Relaxed structures: In2GaSe3

In a sheet of In2GaSe3, a fraction x of the Se atoms was replaced by S. Every composition used one cell of 12 atoms with 6 of these sites, and the atoms and the in-plane lattice relaxed.

A sheet of In2GaSe3, relaxed in PBE (GPAW):
12
Lattice="10.5428 -0.0012 0 -0.7507 3.9083 0 0 0 18.3431" pbc="T T F"
Se 6.836 1.313 6.491
Se 0.018 0.003 6.631
Se 2.999 2.602 6.561
In 5.303 3.045 7.781
In 2.289 0.44 7.935
In 9.033 1.735 7.936
Ga 2.253 0.433 10.584
Ga 9.054 1.739 10.588
In 5.32 3.048 10.583
Se 0.019 0.004 11.675
Se 2.92 2.587 11.753
Se 6.925 1.33 11.865

A sheet of In2GaSe2S, relaxed in PBE (GPAW):
12
Lattice="10.39 -0.0047 0 -0.7411 3.8585 0 0 0 18.309" pbc="T T F"
Se 6.705 1.288 6.423
Se 0.05 0.01 6.576
S 2.953 2.568 6.719
In 5.209 3.001 7.76
In 2.276 0.437 7.938
In 8.893 1.708 7.888
Ga 8.884 1.706 10.544
Ga 2.225 0.427 10.587
In 5.28 3.015 10.561
S 6.83 1.312 11.694
Se 9.632 3.85 11.664
Se 2.905 2.558 11.774

A sheet of In4Ga2Se3S3, relaxed in PBE (GPAW):
12
Lattice="10.3081 -0.0036 0 -0.7349 3.8261 0 0 0 18.267" pbc="T T F"
Se 6.725 1.292 6.395
Se 2.893 2.539 6.483
S 0.017 0.003 6.771
In 5.185 2.98 7.709
In 2.224 0.427 7.924
In 8.846 1.699 7.931
In 5.202 2.983 10.516
Ga 2.235 0.429 10.574
Ga 8.819 1.694 10.582
S 2.888 2.538 11.592
Se 0.017 0.003 11.705
S 6.734 1.294 11.689

A sheet of In4Ga2SeS5, relaxed in PBE (GPAW):
12
Lattice="10.1823 -0.0012 0 -0.7251 3.7748 0 0 0 18.183" pbc="T T F"
S 6.608 1.269 6.487
S 2.892 2.513 6.567
S 0.016 0.003 6.66
In 5.124 2.941 7.659
In 2.215 0.425 7.839
In 8.718 1.675 7.85
Ga 2.21 0.425 10.493
Ga 8.707 1.672 10.506
In 5.141 2.945 10.461
S 2.849 2.504 11.545
Se 0.019 0.004 11.644
S 6.657 1.279 11.657

A sheet of In2GaS3, relaxed in PBE (GPAW):
12
Lattice="10.1029 -0.0001 0 -0.719 3.7432 0 0 0 18.1411" pbc="T T F"
S 6.553 1.259 6.479
S 2.872 2.492 6.547
S 0.016 0.003 6.615
In 5.08 2.916 7.67
In 2.19 0.421 7.829
In 8.66 1.663 7.832
Ga 2.152 0.413 10.481
Ga 8.681 1.668 10.488
In 5.1 2.92 10.473
S 0.018 0.003 11.483
S 2.792 2.477 11.55
S 6.645 1.276 11.665
